Relaxed structures: BaSiF6

Films of BaSiF6 with (110) faces were cut to different thicknesses. Each has the bulk's composition, and bare surfaces. Indices refer to the conventional cell of the ordered crystal (Fm-3m). The in-plane lattice was held at the bulk's, and all atoms relaxed.

BaSiF6 (Fm-3m), relaxed in r2SCAN+D4 (our DFT code):
{"group": "Fm-3m", "cell": {"a": 8.547}, "sites": [["Ba", "4a", 0, 0, 0], ["F", "24e", 0, 0, 0.3021], ["Si", "4b", 0, 0, 0.5]]}

BaSiF6 (Fm-3m), relaxed in rev-vdW-DF2 (CP2K):
{"group": "Fm-3m", "cell": {"a": 8.673}, "sites": [["Ba", "4a", 0, 0, 0], ["F", "24e", 0, 0, 0.3023], ["Si", "4b", 0, 0, 0.5]]}

The (110) surface of BaSiF6 (Fm-3m), 6.0 Å film, relaxed in HSE06 (our DFT code):
16
Lattice="6.0587 0 0 0 8.5683 0 0 0 18.4219" pbc="T T F"
F 1.816 0 6.537
F 4.242 0 6.537
Si 3.029 0 7.611
F 3.029 1.733 7.723
F 3.029 6.835 7.723
Ba 3.029 4.284 7.967
F 1.869 0 8.921
F 4.19 0 8.921
F 1.161 4.284 9.501
F 4.898 4.284 9.501
Ba 0 0 10.455
F 0 2.551 10.699
F 0 6.017 10.699
Si 0 4.284 10.81
F 1.213 4.284 11.885
F 4.846 4.284 11.885

The (110) surface of BaSiF6 (Fm-3m), 6.0 Å film, relaxed in PBEsol (our DFT code):
16
Lattice="6.0314 0 0 0 8.5296 0 0 0 18.4219" pbc="T T F"
F 1.793 0 6.524
F 4.238 0 6.524
Si 3.016 0 7.597
F 3.016 1.745 7.717
F 3.016 6.784 7.717
Ba 3.016 4.265 7.98
F 1.851 0 8.921
F 4.181 0 8.921
F 1.165 4.265 9.501
F 4.866 4.265 9.501
Ba 0 0 10.442
F 0 2.52 10.705
F 0 6.01 10.705
Si 0 4.265 10.825
F 1.223 4.265 11.898
F 4.809 4.265 11.898

The (110) surface of BaSiF6 (Fm-3m), 6.0 Å film, relaxed in r2SCAN (our DFT code):
16
Lattice="6.0575 0 0 0 8.5666 0 0 0 18.4219" pbc="T T F"
F 1.814 0 6.546
F 4.244 0 6.546
Si 3.029 0 7.621
F 3.029 1.734 7.734
F 3.029 6.833 7.734
Ba 3.029 4.283 7.943
F 1.867 0 8.931
F 4.191 0 8.931
F 1.162 4.283 9.491
F 4.895 4.283 9.491
Ba 0 0 10.479
F 0 2.55 10.688
F 0 6.017 10.688
Si 0 4.283 10.8
F 1.215 4.283 11.876
F 4.843 4.283 11.876

The (110) surface of BaSiF6 (Fm-3m), 6.0 Å film, relaxed in r2SCAN+D4 (our DFT code):
16
Lattice="6.0436 0 0 0 8.547 0 0 0 18.4219" pbc="T T F"
F 1.807 0 6.554
F 4.237 0 6.554
Si 3.022 0 7.63
F 3.022 1.731 7.742
F 3.022 6.816 7.742
Ba 3.022 4.273 7.932
F 1.861 0 8.938
F 4.183 0 8.938
F 1.161 4.273 9.484
F 4.882 4.273 9.484
Ba 0 0 10.49
F 0 2.542 10.68
F 0 6.005 10.68
Si 0 4.273 10.792
F 1.215 4.273 11.868
F 4.829 4.273 11.868

The (110) surface of BaSiF6 (Fm-3m), 6.0 Å film, relaxed in rev-vdW-DF2 (CP2K):
16
Lattice="6.1287 0 0 0 8.6673 0 0 0 18.4219" pbc="T T F"
F 1.834 0 6.459
F 4.294 0 6.459
Si 3.064 0 7.539
F 3.064 1.758 7.659
F 3.064 6.909 7.659
Ba 3.064 4.334 7.945
F 1.887 0 8.876
F 4.242 0 8.876
F 1.178 4.334 9.546
F 4.951 4.334 9.546
Ba 0 0 10.477
F 0 2.575 10.763
F 0 6.092 10.763
Si 0 4.334 10.883
F 1.23 4.334 11.963
F 4.899 4.334 11.963

The (110) surface of BaSiF6 (Fm-3m), 9.0 Å film, relaxed in HSE06 (our DFT code):
24
Lattice="6.0587 0 0 0 8.5683 0 0 0 21.4376" pbc="T T F"
F 1.835 0 6.592
F 4.224 0 6.592
Si 3.029 0 7.7
F 3.029 1.771 7.771
Ba 3.029 4.284 7.814
F 3.029 6.798 7.771
F 1.862 0 8.956
F 4.197 0 8.956
F 1.199 4.284 9.512
F 4.86 4.284 9.512
Ba 0 0 10.719
F 0 2.622 10.719
Si 0 4.284 10.719
F 0 5.947 10.719
F 1.199 4.284 11.926
F 4.86 4.284 11.926
F 1.862 0 12.481
F 4.197 0 12.481
Ba 3.029 4.284 13.624
Si 3.029 0 13.737
F 3.029 1.771 13.667
F 3.029 6.798 13.667
F 1.835 0 14.846
F 4.224 0 14.846

The (110) surface of BaSiF6 (Fm-3m), 9.0 Å film, relaxed in PBEsol (our DFT code):
24
Lattice="6.0314 0 0 0 8.5296 0 0 0 21.4376" pbc="T T F"
F 1.813 0 6.599
F 4.218 0 6.599
Si 3.016 0 7.709
F 3.016 1.784 7.784
Ba 3.016 4.265 7.824
F 3.016 6.745 7.784
F 1.843 0 8.975
F 4.188 0 8.975
F 1.206 4.265 9.505
F 4.826 4.265 9.505
Ba 0 0 10.719
F 0 2.594 10.719
Si 0 4.265 10.719
F 0 5.935 10.719
F 1.206 4.265 11.933
F 4.826 4.265 11.933
F 1.843 0 12.462
F 4.188 0 12.462
Ba 3.016 4.265 13.614
Si 3.016 0 13.729
F 3.016 1.784 13.654
F 3.016 6.745 13.654
F 1.813 0 14.839
F 4.218 0 14.839

The (110) surface of BaSiF6 (Fm-3m), 9.0 Å film, relaxed in r2SCAN (our DFT code):
24
Lattice="6.0575 0 0 0 8.5666 0 0 0 21.4376" pbc="T T F"
F 1.832 0 6.593
F 4.226 0 6.593
Si 3.029 0 7.703
F 3.029 1.77 7.776
Ba 3.029 4.283 7.803
F 3.029 6.797 7.776
F 1.86 0 8.961
F 4.197 0 8.961
F 1.201 4.283 9.511
F 4.857 4.283 9.511
Ba 0 0 10.719
F 0 2.619 10.719
Si 0 4.283 10.719
F 0 5.948 10.719
F 1.201 4.283 11.927
F 4.857 4.283 11.927
F 1.86 0 12.477
F 4.197 0 12.477
Ba 3.029 4.283 13.634
Si 3.029 0 13.735
F 3.029 1.77 13.662
F 3.029 6.797 13.662
F 1.832 0 14.844
F 4.226 0 14.844

The (110) surface of BaSiF6 (Fm-3m), 9.0 Å film, relaxed in r2SCAN+D4 (our DFT code):
24
Lattice="6.0436 0 0 0 8.547 0 0 0 21.4376" pbc="T T F"
F 1.825 0 6.599
F 4.219 0 6.599
Si 3.022 0 7.709
F 3.022 1.767 7.783
Ba 3.022 4.273 7.802
F 3.022 6.78 7.783
F 1.854 0 8.965
F 4.189 0 8.965
F 1.2 4.273 9.512
F 4.843 4.273 9.512
Ba 0 0 10.719
F 0 2.61 10.719
Si 0 4.273 10.719
F 0 5.937 10.719
F 1.2 4.273 11.926
F 4.843 4.273 11.926
F 1.854 0 12.473
F 4.189 0 12.473
Ba 3.022 4.273 13.636
Si 3.022 0 13.729
F 3.022 1.767 13.655
F 3.022 6.78 13.655
F 1.825 0 14.838
F 4.219 0 14.838

The (110) surface of BaSiF6 (Fm-3m), 9.0 Å film, relaxed in rev-vdW-DF2 (CP2K):
24
Lattice="6.1287 0 0 0 8.6673 0 0 0 21.4376" pbc="T T F"
F 1.856 0 6.52
F 4.272 0 6.52
Si 3.064 0 7.64
F 3.064 1.792 7.721
F 3.064 6.876 7.721
Ba 3.064 4.334 7.751
F 1.875 0 8.913
F 4.254 0 8.913
F 1.213 4.334 9.492
F 4.916 4.334 9.492
Ba 0 0 10.719
F 0 2.651 10.719
Si 0 4.334 10.719
F 0 6.016 10.719
F 1.213 4.334 11.945
F 4.916 4.334 11.945
F 1.875 0 12.524
F 4.254 0 12.524
F 3.064 1.792 13.717
Ba 3.064 4.334 13.687
F 3.064 6.876 13.717
Si 3.064 0 13.798
F 1.856 0 14.918
F 4.272 0 14.918

The (110) surface of BaSiF6 (Fm-3m), 12.1 Å film, relaxed in HSE06 (our DFT code):
32
Lattice="6.0587 0 0 0 8.5683 0 0 0 24.4534" pbc="T T F"
F 1.829 0 6.535
F 4.23 0 6.535
Si 3.029 0 7.632
F 3.029 1.76 7.718
F 3.029 6.808 7.718
Ba 3.029 4.284 7.88
F 1.864 0 8.904
F 4.194 0 8.904
F 1.187 4.284 9.535
F 4.872 4.284 9.535
Ba 0 0 10.584
F 0 2.604 10.74
F 0 5.964 10.74
Si 0 4.284 10.777
F 1.209 4.284 11.937
F 4.85 4.284 11.937
F 1.82 0 12.517
F 4.238 0 12.517
Si 3.029 0 13.676
F 3.029 1.68 13.713
F 3.029 6.888 13.713
Ba 3.029 4.284 13.87
F 1.842 0 14.919
F 4.217 0 14.919
F 1.165 4.284 15.55
F 4.894 4.284 15.55
Ba 0 0 16.573
F 0 2.524 16.735
F 0 6.044 16.735
Si 0 4.284 16.822
F 1.2 4.284 17.918
F 4.858 4.284 17.918

The (110) surface of BaSiF6 (Fm-3m), 12.1 Å film, relaxed in PBEsol (our DFT code):
32
Lattice="6.0314 0 0 0 8.5296 0 0 0 24.4534" pbc="T T F"
F 1.807 0 6.544
F 4.225 0 6.544
Si 3.016 0 7.641
F 3.016 1.773 7.734
F 3.016 6.757 7.734
Ba 3.016 4.265 7.903
F 1.846 0 8.925
F 4.185 0 8.925
F 1.193 4.265 9.54
F 4.838 4.265 9.54
Ba 0 0 10.586
F 0 2.575 10.752
Si 0 4.265 10.793
F 0 5.954 10.752
F 1.217 4.265 11.956
F 4.815 4.265 11.956
F 1.799 0 12.498
F 4.233 0 12.498
Si 3.016 0 13.661
F 3.016 1.689 13.701
F 3.016 6.84 13.701
Ba 3.016 4.265 13.868
F 1.823 0 14.913
F 4.209 0 14.913
F 1.169 4.265 15.528
F 4.862 4.265 15.528
Ba 0 0 16.55
F 0 2.492 16.72
F 0 6.038 16.72
Si 0 4.265 16.813
F 1.209 4.265 17.91
F 4.822 4.265 17.91

The (110) surface of BaSiF6 (Fm-3m), 12.1 Å film, relaxed in r2SCAN (our DFT code):
32
Lattice="6.0575 0 0 0 8.5666 0 0 0 24.4534" pbc="T T F"
F 1.826 0 6.537
F 4.231 0 6.537
Si 3.029 0 7.634
F 3.029 1.76 7.723
F 3.029 6.807 7.723
Ba 3.029 4.283 7.868
F 1.863 0 8.908
F 4.195 0 8.908
F 1.189 4.283 9.535
F 4.868 4.283 9.535
Ba 0 0 10.592
F 0 2.601 10.741
F 0 5.965 10.741
Si 0 4.283 10.778
F 1.21 4.283 11.939
F 4.847 4.283 11.939
F 1.819 0 12.514
F 4.239 0 12.514
Si 3.029 0 13.676
F 3.029 1.682 13.712
F 3.029 6.885 13.712
Ba 3.029 4.283 13.861
F 1.84 0 14.918
F 4.218 0 14.918
F 1.166 4.283 15.546
F 4.892 4.283 15.546
Ba 0 0 16.585
F 0 2.524 16.73
F 0 6.043 16.73
Si 0 4.283 16.819
F 1.202 4.283 17.917
F 4.855 4.283 17.917

The (110) surface of BaSiF6 (Fm-3m), 12.1 Å film, relaxed in r2SCAN+D4 (our DFT code):
32
Lattice="6.0436 0 0 0 8.547 0 0 0 24.4534" pbc="T T F"
F 1.819 0 6.548
F 4.224 0 6.548
Si 3.022 0 7.646
F 3.022 1.757 7.735
F 3.022 6.79 7.735
Ba 3.022 4.273 7.867
F 1.857 0 8.918
F 4.186 0 8.918
F 1.188 4.273 9.536
F 4.855 4.273 9.536
Ba 0 0 10.601
F 0 2.593 10.742
F 0 5.954 10.742
Si 0 4.273 10.777
F 1.209 4.273 11.938
F 4.834 4.273 11.938
F 1.813 0 12.516
F 4.231 0 12.516
Si 3.022 0 13.676
F 3.022 1.68 13.711
F 3.022 6.867 13.711
Ba 3.022 4.273 13.853
F 1.833 0 14.918
F 4.21 0 14.918
F 1.164 4.273 15.535
F 4.879 4.273 15.535
Ba 0 0 16.586
F 0 2.516 16.718
F 0 6.031 16.718
Si 0 4.273 16.808
F 1.202 4.273 17.905
F 4.841 4.273 17.905

The (110) surface of BaSiF6 (Fm-3m), 12.1 Å film, relaxed in rev-vdW-DF2 (CP2K):
32
Lattice="6.1287 0 0 0 8.6673 0 0 0 24.4534" pbc="T T F"
F 1.851 0 6.461
F 4.278 0 6.461
Si 3.064 0 7.569
F 3.064 1.781 7.672
F 3.064 6.886 7.672
Ba 3.064 4.334 7.811
F 1.883 0 8.86
F 4.246 0 8.86
F 1.199 4.334 9.51
F 4.929 4.334 9.51
Ba 0 0 10.573
F 0 2.634 10.739
F 0 6.033 10.739
Si 0 4.334 10.774
F 1.226 4.334 11.946
F 4.902 4.334 11.946
F 1.838 0 12.507
F 4.291 0 12.507
Si 3.064 0 13.68
F 3.064 1.699 13.714
F 3.064 6.968 13.714
Ba 3.064 4.334 13.88
F 1.865 0 14.944
F 4.264 0 14.944
F 1.182 4.334 15.593
F 4.947 4.334 15.593
Ba 0 0 16.642
F 0 2.553 16.781
F 0 6.115 16.781
Si 0 4.334 16.885
F 1.214 4.334 17.993
F 4.915 4.334 17.993

The (110) surface of BaSiF6 (Fm-3m), 15.1 Å film, relaxed in HSE06 (our DFT code):
40
Lattice="6.0587 0 0 0 8.5683 0 0 0 27.4691" pbc="T T F"
F 1.831 0 6.57
F 4.228 0 6.57
Si 3.029 0 7.672
F 3.029 1.762 7.75
F 3.029 6.806 7.75
Ba 3.029 4.284 7.823
F 1.863 0 8.938
F 4.196 0 8.938
F 1.19 4.284 9.484
F 4.869 4.284 9.484
Ba 0 0 10.649
F 0 2.609 10.691
Si 0 4.284 10.714
F 0 5.959 10.691
F 1.206 4.284 11.887
F 4.853 4.284 11.887
F 1.833 0 12.54
F 4.225 0 12.54
Si 3.029 0 13.735
F 3.029 1.702 13.735
Ba 3.029 4.284 13.735
F 3.029 6.867 13.735
F 1.833 0 14.929
F 4.225 0 14.929
F 1.206 4.284 15.582
F 4.853 4.284 15.582
Ba 0 0 16.82
F 0 2.609 16.778
Si 0 4.284 16.755
F 0 5.959 16.778
F 1.19 4.284 17.986
F 4.869 4.284 17.986
F 1.863 0 18.531
F 4.196 0 18.531
Ba 3.029 4.284 19.646
F 3.029 1.762 19.719
F 3.029 6.806 19.719
Si 3.029 0 19.797
F 1.831 0 20.899
F 4.228 0 20.899

The (110) surface of BaSiF6 (Fm-3m), 15.1 Å film, relaxed in PBEsol (our DFT code):
40
Lattice="6.0314 0 0 0 8.5296 0 0 0 27.4691" pbc="T T F"
F 1.808 0 6.59
F 4.223 0 6.59
Si 3.016 0 7.693
F 3.016 1.775 7.776
Ba 3.016 4.265 7.848
F 3.016 6.755 7.776
F 1.845 0 8.971
F 4.187 0 8.971
F 1.196 4.265 9.491
F 4.836 4.265 9.491
Ba 0 0 10.663
F 0 2.581 10.706
Si 0 4.265 10.73
F 0 5.948 10.706
F 1.213 4.265 11.908
F 4.818 4.265 11.908
F 1.813 0 12.533
F 4.219 0 12.533
Si 3.016 0 13.735
F 3.016 1.712 13.735
Ba 3.016 4.265 13.735
F 3.016 6.818 13.735
F 1.813 0 14.936
F 4.219 0 14.936
F 1.213 4.265 15.561
F 4.818 4.265 15.561
Si 0 4.265 16.739
Ba 0 0 16.806
F 0 2.581 16.763
F 0 5.948 16.763
F 1.196 4.265 17.978
F 4.836 4.265 17.978
F 1.845 0 18.498
F 4.187 0 18.498
Ba 3.016 4.265 19.621
F 3.016 1.775 19.693
F 3.016 6.755 19.693
Si 3.016 0 19.776
F 1.808 0 20.879
F 4.223 0 20.879

The (110) surface of BaSiF6 (Fm-3m), 15.1 Å film, relaxed in r2SCAN (our DFT code):
40
Lattice="6.0575 0 0 0 8.5666 0 0 0 27.4691" pbc="T T F"
F 1.828 0 6.576
F 4.229 0 6.576
Si 3.029 0 7.679
F 3.029 1.762 7.76
Ba 3.029 4.283 7.81
F 3.029 6.805 7.76
F 1.862 0 8.947
F 4.196 0 8.947
F 1.192 4.283 9.481
F 4.866 4.283 9.481
Ba 0 0 10.657
F 0 2.607 10.689
Si 0 4.283 10.712
F 0 5.96 10.689
F 1.207 4.283 11.887
F 4.851 4.283 11.887
F 1.832 0 12.539
F 4.226 0 12.539
Si 3.029 0 13.735
F 3.029 1.703 13.735
Ba 3.029 4.283 13.735
F 3.029 6.864 13.735
F 1.832 0 14.93
F 4.226 0 14.93
F 1.207 4.283 15.582
F 4.851 4.283 15.582
Ba 0 0 16.812
F 0 2.607 16.78
Si 0 4.283 16.757
F 0 5.96 16.78
F 1.192 4.283 17.988
F 4.866 4.283 17.988
F 1.862 0 18.522
F 4.196 0 18.522
F 3.029 1.762 19.709
Ba 3.029 4.283 19.659
F 3.029 6.805 19.709
Si 3.029 0 19.79
F 1.828 0 20.893
F 4.229 0 20.893

The (110) surface of BaSiF6 (Fm-3m), 15.1 Å film, relaxed in r2SCAN+D4 (our DFT code):
40
Lattice="6.0436 0 0 0 8.547 0 0 0 27.4691" pbc="T T F"
F 1.821 0 6.589
F 4.222 0 6.589
Si 3.022 0 7.692
F 3.022 1.759 7.773
Ba 3.022 4.273 7.813
F 3.022 6.788 7.773
F 1.856 0 8.958
F 4.187 0 8.958
F 1.191 4.273 9.487
F 4.853 4.273 9.487
Ba 0 0 10.666
F 0 2.598 10.694
Si 0 4.273 10.717
F 0 5.949 10.694
F 1.206 4.273 11.891
F 4.838 4.273 11.891
F 1.826 0 12.54
F 4.218 0 12.54
Si 3.022 0 13.735
F 3.022 1.701 13.735
Ba 3.022 4.273 13.735
F 3.022 6.846 13.735
F 1.826 0 14.929
F 4.218 0 14.929
F 1.206 4.273 15.578
F 4.838 4.273 15.578
Ba 0 0 16.803
F 0 2.598 16.775
Si 0 4.273 16.752
F 0 5.949 16.775
F 1.191 4.273 17.982
F 4.853 4.273 17.982
F 1.856 0 18.511
F 4.187 0 18.511
F 3.022 1.759 19.696
Ba 3.022 4.273 19.656
F 3.022 6.788 19.696
Si 3.022 0 19.777
F 1.821 0 20.88
F 4.222 0 20.88

The (110) surface of BaSiF6 (Fm-3m), 15.1 Å film, relaxed in rev-vdW-DF2 (CP2K):
40
Lattice="6.1287 0 0 0 8.6673 0 0 0 27.4691" pbc="T T F"
F 1.853 0 6.437
F 4.275 0 6.437
Si 3.064 0 7.551
F 3.064 1.784 7.639
F 3.064 6.883 7.639
Ba 3.064 4.334 7.701
F 1.878 0 8.837
F 4.251 0 8.837
F 1.202 4.334 9.406
F 4.927 4.334 9.406
Ba 0 0 10.598
F 0 2.64 10.638
F 0 6.028 10.638
Si 0 4.334 10.66
F 1.223 4.334 11.849
F 4.906 4.334 11.849
F 1.853 0 12.526
F 4.276 0 12.526
Si 3.064 0 13.735
F 3.064 1.726 13.735
Ba 3.064 4.334 13.735
F 3.064 6.941 13.735
F 1.853 0 14.943
F 4.276 0 14.943
F 1.223 4.334 15.62
F 4.906 4.334 15.62
F 0 2.64 16.832
Si 0 4.334 16.809
F 0 6.028 16.832
Ba 0 0 16.871
F 1.202 4.334 18.063
F 4.927 4.334 18.063
F 1.878 0 18.632
F 4.251 0 18.632
F 3.064 1.784 19.83
Ba 3.064 4.334 19.768
F 3.064 6.883 19.83
Si 3.064 0 19.919
F 1.853 0 21.032
F 4.275 0 21.032
